CaAgAuSiTe3Se (P1)

CaAgAuSiTe3Se was derived from SrAg2SiS3Se (P1) by replacing S by Te, then replacing 50% of the Ag by Au in an ordered pattern, then replacing Sr by Ca.

Method
We optimised the atoms and lattice with plane-wave HSE06 in VASP. For comparison we relaxed it with r2SCAN (VASP) and the machine-learned potential PET-OMat-S.

Computing times, on virtual CPUs of a shared Intel Xeon server
Method | k-points | One run
HSE06 (VASP) | 3×3×3 | not given
r2SCAN (VASP) | 5×5×4 | not given
SCAN (GPAW) | 5×5×4 | 8.5 min on 8 CPUs
TASK (VASP) | 5×5×4 | not given
G0W0@PBE (VASP) | 2×2×2 | not given
evGW@r2SCAN (VASP) | 2×2×2 | not given
PET-OMat-S | n/a | under 1 s on 1 CPU
One run is the wall time to compute the 8-atom cell from scratch, at fixed geometry with those k-points, plus any analysis of its bands, orbitals and charges, which differs between methods. Semilocal runs correct the energies, forces and stresses of HSE06 (VASP) for a coarse k-mesh, and a single run's time leaves them out.

An atom moved by 1.2 Å as the cell relaxed, so its bonds may not be those that it was built with. The cell's proportions changed by 23% as it relaxed. Spin-orbit coupling is left out of the properties listed below, though the crystal holds Te. The HSE06 k-mesh is coarse, which can put its gap about 0.05 eV off.

Structure
The crystal is triclinic (P1). Its primitive cell in POSCAR format:
CaAgAuSiTe3Se
1.0
6.85 -0.3389 -1.1206
-2.9966 6.3475 0.7489
-2.2917 -2.9861 6.0355
Si Te Se Ca Au Ag
1 3 1 1 1 1
Direct
0.712 0.4898 0.1823
0.3162 0.4415 0.1584
0.7218 0.1465 0.2338
0.6701 0.5061 0.8111
0.085 0.8427 0.5064
0.2319 0.5936 0.7515
0.9802 0.972 0.965
0.3994 0.0039 0.3788

Properties
Property | HSE06 | r2SCAN | PET-OMat-S
Band gap (eV) | 1.75 | 1.12 | n/a
Formation energy (eV/atom) | −0.592 | −0.576 | −0.497
Volume per atom (Å³) | 30.73 | 30.17 | 30.69
Bulk modulus (GPa) | n/a | n/a | 16
Harmonic-mean electron mass (m_e) | 0.457 | 0.463 | n/a
Harmonic-mean hole mass (m_e) | 0.56 | 0.55 | n/a

In HSE06 the gap is direct. evGW@r2SCAN tends to overestimate gaps. The self-consistent evGW@r2SCAN in the program VASP gives a band gap of 2.27 eV. PBEsol in the program VASP disagrees on the band gap, giving 0.54 eV.

Stability
At 0 K, PET-OMat-S finds a vibration that is very soft or unstable.